Hexagonal Na2V3S6Te from first principles

This crystal was built from Ag2V3S6Te (P-62m) by replacing Ag by Na.

Structure relaxed by r2SCAN in the program VASP. Relaxed separately: PBEsol (Quantum ESPRESSO), the machine-learned potential PET-MAD-S 1.6 and LDA (VASP).

Computing times, on virtual CPUs of a shared Intel Xeon server
Method | k-points | One run
r2SCAN (VASP) | 6×6×4 | not given
PBEsol (Quantum ESPRESSO) | 6×6×4 | 1.7 min on 8 CPUs
LDA (VASP) | 6×6×4 | not given
rSCAN (VASP) | 6×6×4 | not given
PET-MAD-S 1.6 | n/a | under 1 s on 1 CPU
One run is the wall time to compute the 12-atom cell from scratch, at fixed geometry with those k-points, plus any analysis of its bands, orbitals and charges, which differs between methods.

The formation energy's elemental references include the S8 molecule. The density of states is a broadened average over interpolated bands, and can be 20% or more from the value at the Fermi level itself. A review of the runs doubts the density of states, as the average over energy may be far from the value at the Fermi level itself, and can even change the other way.

The crystal is hexagonal (P-62m). Its primitive cell in extended XYZ format, in Å:
12
Lattice="4.8481 0 -2.799 -4.8481 0 -2.799 0 8.335 0" pbc="T T T"
S -1.616 1.446 -2.799
S -1.616 6.889 -2.799
S 1.616 1.446 -2.799
S 1.616 6.889 -2.799
S 0 1.403 0
S 0 6.932 0
V 0 0 -3.7
V 1.644 0 -0.949
V -1.644 0 -0.949
Na 1.616 4.168 -2.799
Na -1.616 4.168 -2.799
Te 0 4.168 0

Method | Formation energy (eV/atom) | Volume per atom (Å³) | Bulk modulus (GPa) | Density of states within 0.4 eV of E_F (states/eV per atom)
r2SCAN | −1.105 | 18.85 | n/a | 0.42
PBEsol | −1.042 | 18.21 | n/a | 0.40
PET-MAD-S 1.6 | −1.131 | 18.86 | 65 | n/a
LDA | −1.133 | 17.71 | n/a | 0.39

It has no band gap in r2SCAN, and the states at the Fermi level are mainly V d.

At 0 K, PET-MAD-S 1.6 finds no imaginary vibration in a supercell of 48 atoms.